Relaxed structures: LuInScAlO6

In LuInScAlO6, every In atom was replaced by Y or La. Each began in the structure of LuInScAlO6, and the atoms and the lattice relaxed within its symmetry.

YLuScAlO6 (R3), relaxed in r2SCAN (VASP):
{"group": "R3", "cell": {"a": 5.413, "c": 14.2}, "sites": [["Al", "3a", 0, 0, 0.6513], ["Lu", "3a", 0, 0, 0.3578], ["O", "9b", 0.0037, 0.2743, 0.745], ["O", "9b", 0.0294, 0.6894, 0.252], ["Sc", "3a", 0, 0, 0.8599], ["Y", "3a", 0, 0, 0.14]]}

YLuScAlO6 (R3), relaxed in PBEsol (VASP):
{"group": "R3", "cell": {"a": 5.397, "c": 14.128}, "sites": [["Al", "3a", 0, 0, 0.651], ["Lu", "3a", 0, 0, 0.3585], ["O", "9b", 0.0032, 0.2744, 0.7453], ["O", "9b", 0.0278, 0.6899, 0.2516], ["Sc", "3a", 0, 0, 0.8601], ["Y", "3a", 0, 0, 0.14]]}

LaLuScAlO6 (R3), relaxed in r2SCAN (VASP):
{"group": "R3", "cell": {"a": 5.506, "c": 14.55}, "sites": [["Al", "3a", 0, 0, 0.3415], ["La", "3a", 0, 0, 0.9108], ["Lu", "3a", 0, 0, 0.6632], ["O", "9b", 0.0317, 0.6963, 0.0648], ["O", "9b", 0.038, 0.4306, 0.9159], ["Sc", "3a", 0, 0, 0.1423]]}

LaLuScAlO6 (R3), relaxed in PBEsol (VASP):
{"group": "R3", "cell": {"a": 5.482, "c": 14.541}, "sites": [["Al", "3a", 0, 0, 0.3408], ["La", "3a", 0, 0, 0.9154], ["Lu", "3a", 0, 0, 0.6646], ["O", "9b", 0.002, 0.6339, 0.7301], ["O", "9b", 0.0351, 0.431, 0.9153], ["Sc", "3a", 0, 0, 0.1431]]}

YLuScAlO6 (R3), held on the lattice of LuInScAlO6, relaxed in r2SCAN (VASP):
{"group": "R3", "cell": {"a": 5.351, "c": 13.957}, "sites": [["Al", "3a", 0, 0, 0.6509], ["Lu", "3a", 0, 0, 0.3593], ["O", "9b", 0.0048, 0.2741, 0.7447], ["O", "9b", 0.0311, 0.6901, 0.2516], ["Sc", "3a", 0, 0, 0.8609], ["Y", "3a", 0, 0, 0.14]]}

YLuScAlO6 (R3), held on the lattice of LuInScAlO6, relaxed in PBEsol (VASP):
{"group": "R3", "cell": {"a": 5.34, "c": 13.926}, "sites": [["Al", "3a", 0, 0, 0.6506], ["Lu", "3a", 0, 0, 0.3595], ["O", "9b", 0.0038, 0.2741, 0.7451], ["O", "9b", 0.0293, 0.6905, 0.2512], ["Sc", "3a", 0, 0, 0.861], ["Y", "3a", 0, 0, 0.14]]}
